Computed properties of CrFe3N4 (Pc)

CrFe3N4 was built from MnFe3N4 (I-42m) by rearranging the Mn and Fe atoms into a pattern of space group Pc, then replacing Mn by Cr.

Method
VASP relaxed the cell in PBEsol, with PBE PAW potentials (N, Cr_pv, Fe), a 520 eV cutoff, Gaussian smearing of 0.1 eV. A copy was also relaxed with the machine-learned potential MACE-MPA-0.

Computing times, on virtual CPUs of a shared Intel Xeon server
Method | k-points | One run
PBEsol (VASP) | 6×6×5 | 3.5 min on 16 CPUs
MACE-MPA-0 | n/a | under 1 s on 1 CPU
One run is the wall time to compute the 16-atom cell from scratch, at fixed geometry with those k-points, plus any analysis of its bands, orbitals and charges, which differs between methods.

Bulk CrFe3N4 was computed with parallel spins. At its relaxed geometry under PBEsol, one antiparallel start ends within 15 meV per magnetic atom, so the true order is left open.

Structure
{"space_group": "Pc (No. 7)", "abc_angstrom": [5.206, 5.929, 5.186], "angles": [90, 110.92, 90], "sites": [["N", "2a", 0.1209, 0.1229, 0.876], ["N", "2a", 0.6238, 0.6259, 0.3723], ["N", "2a", 0.6204, 0.1239, 0.3756], ["N", "2a", 0.1265, 0.3732, 0.3688], ["Cr", "2a", 0.9962, 0.1296, 0.4972], ["Fe", "2a", 0.5035, 0.3779, 0.4991], ["Fe", "2a", 0.5017, 0.1281, 0.9979], ["Fe", "2a", 0.9933, 0.6195, 0.4926]]}

Properties
Formation energy (eV/atom): PBEsol gives −0.361, MACE-MPA-0 gives −0.166
Spin moment per atom (μB): PBEsol gives 0.10
Volume per atom (Å³): PBEsol gives 9.34, MACE-MPA-0 gives 9.49
Bulk modulus (GPa): MACE-MPA-0 gives 96

It has no band gap in PBEsol, and the states at the Fermi level are mainly Fe d and Cr d.

Stability
At 0 K, MACE-MPA-0 finds it unstable, with imaginary vibration in a supercell of 64 atoms (down to 30i cm⁻¹).